Relaxed structures: Ti3ZnO

One point defect at a time was put into Ti3ZnO: Ti vacancy (site 1 of 2); Ti vacancy (site 2 of 2). The perfect cell has 30 atoms. Its lattice was held, and the atoms relaxed.

Ti3ZnO (Cmcm), relaxed in r2SCAN+D3(BJ):
{"group": "Cmcm", "cell": {"a": 3.061, "b": 10.388, "c": 8.271}, "sites": [["O", "4a", 0, 0, 0], ["Ti", "4c", 0, 0.0414, 0.25], ["Ti", "8f", 0, 0.3705, 0.0389], ["Zn", "4c", 0, 0.2512, 0.75]]}

A neutral Ti vacancy (site 1 of 2) in Ti3ZnO (Cmcm), 30-atom cell, relaxed in r2SCAN:
{"group": "Amm2", "cell": {"a": 8.323, "b": 9.232, "c": 10.459}, "sites": [["O", "4c", 0.2584, 0, 0.3308], ["O", "8f", 0.2472, 0.17, 0.8349], ["Ti", "2b", 0.5, 0, 0.2861], ["Ti", "4c", 0.2157, 0, 0.7078], ["Ti", "4c", 0.2907, 0, 0.9629], ["Ti", "4d", 0, 0.1555, 0.875], ["Ti", "4e", 0.5, 0.17, 0.7957], ["Ti", "8f", 0.2056, 0.1642, 0.2056], ["Ti", "8f", 0.2869, 0.1616, 0.4615], ["Zn", "2a", 0, 0, 0.0802], ["Zn", "2b", 0.5, 0, 0.5874], ["Zn", "4d", 0, 0.1563, 0.5764], ["Zn", "4e", 0.5, 0.1726, 0.0839]]}

A neutral Ti vacancy (site 1 of 2) in Ti3ZnO (Cmcm), 30-atom cell, relaxed in PBEsol:
{"group": "Amm2", "cell": {"a": 8.272, "b": 9.182, "c": 10.368}, "sites": [["O", "4c", 0.257, 0, 0.3305], ["O", "8f", 0.2476, 0.1694, 0.835], ["Ti", "2b", 0.5, 0, 0.2864], ["Ti", "4c", 0.2156, 0, 0.7084], ["Ti", "4c", 0.2915, 0, 0.9629], ["Ti", "4d", 0, 0.1572, 0.8734], ["Ti", "4e", 0.5, 0.1699, 0.7975], ["Ti", "8f", 0.2055, 0.1642, 0.2063], ["Ti", "8f", 0.2871, 0.1616, 0.4604], ["Zn", "2a", 0, 0, 0.0793], ["Zn", "2b", 0.5, 0, 0.5874], ["Zn", "4d", 0, 0.1559, 0.5765], ["Zn", "4e", 0.5, 0.1737, 0.0843]]}

A neutral Ti vacancy (site 1 of 2) in Ti3ZnO (Cmcm), 30-atom cell, relaxed in r2SCAN+D3(BJ):
{"group": "Amm2", "cell": {"a": 8.271, "b": 9.183, "c": 10.388}, "sites": [["O", "4c", 0.2575, 0, 0.3307], ["O", "8f", 0.2472, 0.1699, 0.835], ["Ti", "2b", 0.5, 0, 0.2857], ["Ti", "4c", 0.2154, 0, 0.7075], ["Ti", "4c", 0.2915, 0, 0.9636], ["Ti", "4d", 0, 0.1561, 0.8756], ["Ti", "4e", 0.5, 0.1699, 0.7956], ["Ti", "8f", 0.2045, 0.1643, 0.2052], ["Ti", "8f", 0.287, 0.1615, 0.4619], ["Zn", "2a", 0, 0, 0.08], ["Zn", "2b", 0.5, 0, 0.5873], ["Zn", "4d", 0, 0.155, 0.5757], ["Zn", "4e", 0.5, 0.1731, 0.084]]}

A neutral Ti vacancy (site 2 of 2) in Ti3ZnO (Cmcm), 30-atom cell, relaxed in r2SCAN:
29
Lattice="4.6159 5.2295 0 -4.6159 5.2295 0 0 0 8.3232" pbc="T T T"
O 1.539 5.216 0.011
Ti -0.008 3.891 0.32
Ti 3.085 3.891 0.32
Ti -0.029 0.423 2.041
Zn -1.677 2.633 2.044
Ti -1.51 5.652 2.041
Zn 0.139 7.862 2.044
Zn 1.539 2.572 2.066
Ti 1.539 5.591 2.092
Ti -0.031 3.868 3.802
Ti 3.109 3.868 3.802
Ti -3.077 3.895 3.932
O 0.009 0.01 4.191
O -1.548 5.24 4.191
O 1.539 5.203 4.161
Ti -3.077 6.591 4.47
Ti 0.016 6.57 4.488
Ti 3.062 6.57 4.488
Ti 1.539 4.801 6.24
Zn -0.002 2.627 6.252
Ti -1.498 4.809 6.294
Zn -1.537 7.857 6.252
Zn 1.539 7.881 6.259
Ti -0.041 10.039 6.294
Ti -3.077 6.517 8.013
Ti 0.037 6.578 7.969
Ti 3.041 6.578 7.969
O -0.034 0.039 8.322
O -1.505 5.269 8.322

A neutral Ti vacancy (site 2 of 2) in Ti3ZnO (Cmcm), 30-atom cell, relaxed in PBEsol:
29
Lattice="4.5912 5.184 0 -4.5912 5.184 0 0 0 8.272" pbc="T T T"
O -0.022 0.026 0.007
O -1.509 5.21 0.007
O 1.53 5.169 0.013
Ti -0.013 3.863 0.321
Ti 3.074 3.863 0.321
Ti -0.029 0.411 2.027
Zn -1.669 2.61 2.033
Ti -1.501 5.596 2.027
Zn 0.138 7.794 2.033
Zn 1.53 2.551 2.054
Ti 1.53 5.526 2.077
Ti -0.029 3.843 3.781
Ti 3.089 3.843 3.781
Ti -3.061 3.873 3.907
O 1.53 5.157 4.136
O 0.003 0.012 4.158
O -1.533 5.196 4.158
Ti -3.061 6.525 4.439
Ti 0.014 6.506 4.459
Ti 3.047 6.506 4.459
Zn -0.001 2.606 6.21
Ti 1.53 4.779 6.203
Zn -1.529 7.79 6.21
Zn 1.53 7.814 6.223
Ti -1.506 4.781 6.259
Ti -0.025 9.965 6.259
Ti 0.032 6.512 7.919
Ti 3.029 6.512 7.919
Ti -3.061 6.462 7.956

A neutral Ti vacancy (site 2 of 2) in Ti3ZnO (Cmcm), 30-atom cell, relaxed in r2SCAN+D3(BJ):
29
Lattice="4.5914 5.1939 0 -4.5914 5.1939 0 0 0 8.271" pbc="T T T"
O -0.028 0.033 0.001
O -1.503 5.227 0.001
O 1.53 5.178 0.012
Ti -0.012 3.857 0.322
Ti 3.073 3.857 0.322
Ti -0.029 0.426 2.03
Zn -1.679 2.619 2.026
Ti -1.502 5.62 2.03
Zn 0.148 7.813 2.026
Zn 1.53 2.556 2.054
Ti 1.53 5.552 2.079
Ti -0.033 3.837 3.773
Ti 3.094 3.837 3.773
Ti -3.061 3.865 3.906
O 1.53 5.167 4.136
O 0.008 0.011 4.164
O -1.538 5.205 4.164
Ti -3.061 6.551 4.445
Ti 0.016 6.532 4.462
Ti 3.045 6.532 4.462
Zn -0.001 2.608 6.212
Ti 1.53 4.765 6.202
Zn -1.53 7.802 6.212
Zn 1.53 7.829 6.225
Ti -1.493 4.773 6.254
Ti -0.037 9.967 6.254
Ti 0.034 6.537 7.917
Ti 3.026 6.537 7.917
Ti -3.061 6.479 7.959
